Relaxed structures: LiSn2As2

The outermost plane of Sn on both faces of a (11-20) film of LiSn2As2 was replaced by Al, Zn or Ga. The film has 20 atoms in its cell. They relaxed, at the in-plane lattice that an earlier step gave it.

A (11-20) film of LiSn2As2, about 8 Å thick, relaxed in PBEsol (GPAW):
20
Lattice="8.6153 0.0068 0 -1.8472 6.648 0 0 0 18.9808" pbc="T T F"
As 7.427 0.519 6.447
As -0.659 6.136 6.447
Sn 2.825 1.676 6.571
Sn 3.943 4.979 6.571
Li -0.924 3.324 6.759
Sn 5.387 1.285 8.286
Sn 1.381 5.37 8.286
As 1.077 2.643 8.378
As 5.691 4.012 8.378
Li 0 0 8.903
Li -0.924 3.324 10.077
As 6.615 0.688 10.603
As 0.153 5.967 10.603
Sn 2.305 2.046 10.695
Sn 4.463 4.609 10.695
Li 0 0 12.222
Sn 4.866 1.655 12.41
Sn 1.902 5 12.41
As 0.265 2.812 12.534
As 6.503 3.843 12.534

A (11-20) film of LiSn2As2, about 8 Å thick, with Al for the outermost Sn, relaxed in PBEsol (GPAW):
20
Lattice="8.6153 0.0068 0 -1.8472 6.648 0 0 0 19.0867" pbc="T T F"
As 7.263 0.176 6.333
As -0.495 6.479 6.333
Al 2.738 1.937 7.003
Li -0.924 3.324 6.986
Al 4.03 4.718 7.003
Sn 5.385 1.222 8.118
Sn 1.383 5.433 8.118
As 1.073 2.767 8.625
As 5.695 3.888 8.625
Li 0 0 8.774
Li -0.924 3.324 10.312
As 6.619 0.564 10.462
As 0.149 6.091 10.462
Sn 2.307 2.109 10.969
Sn 4.462 4.546 10.969
Li 0 0 12.101
Al 4.954 1.394 12.084
Al 1.814 5.261 12.084
As 0.429 3.155 12.754
As 6.339 3.5 12.754

A (11-20) film of LiSn2As2, about 8 Å thick, with Zn for the outermost Sn, relaxed in PBEsol (GPAW):
20
Lattice="8.6153 0.0068 0 -1.8472 6.648 0 0 0 19.0867" pbc="T T F"
As 7.44 0.529 6.254
As -0.672 6.126 6.254
Li -0.924 3.324 7.131
Zn 2.471 1.219 7.365
Zn 4.297 5.436 7.365
Sn 5.213 1.44 8.057
Sn 1.555 5.215 8.057
Li 0 0 8.774
As 1.169 2.664 8.777
As 5.599 3.991 8.777
As 6.523 0.667 10.31
Li -0.924 3.324 10.312
As 0.245 5.988 10.31
Sn 2.479 1.891 11.03
Sn 4.29 4.764 11.03
Zn 5.22 2.112 11.721
Zn 1.548 4.543 11.721
Li 0 0 11.956
As 0.252 2.802 12.833
As 6.516 3.853 12.833

A (11-20) film of LiSn2As2, about 8 Å thick, with Ga for the outermost Sn, relaxed in PBEsol (GPAW):
20
Lattice="8.6153 0.0068 0 -1.8472 6.648 0 0 0 19.0867" pbc="T T F"
As 7.323 0.203 6.371
As -0.554 6.452 6.371
Ga 2.792 1.926 6.923
Li -0.924 3.324 6.91
Ga 3.976 4.729 6.923
Sn 5.433 1.179 8.192
Sn 1.335 5.476 8.192
As 1.065 2.788 8.546
As 5.703 3.866 8.546
Li 0 0 8.834
Li -0.924 3.324 10.253
As 6.627 0.542 10.541
As 0.141 6.112 10.541
Sn 2.258 2.152 10.895
Sn 4.51 4.503 10.895
Li 0 0 12.177
Ga 4.9 1.405 12.164
Ga 1.868 5.25 12.164
As 0.369 3.128 12.715
As 6.399 3.527 12.715
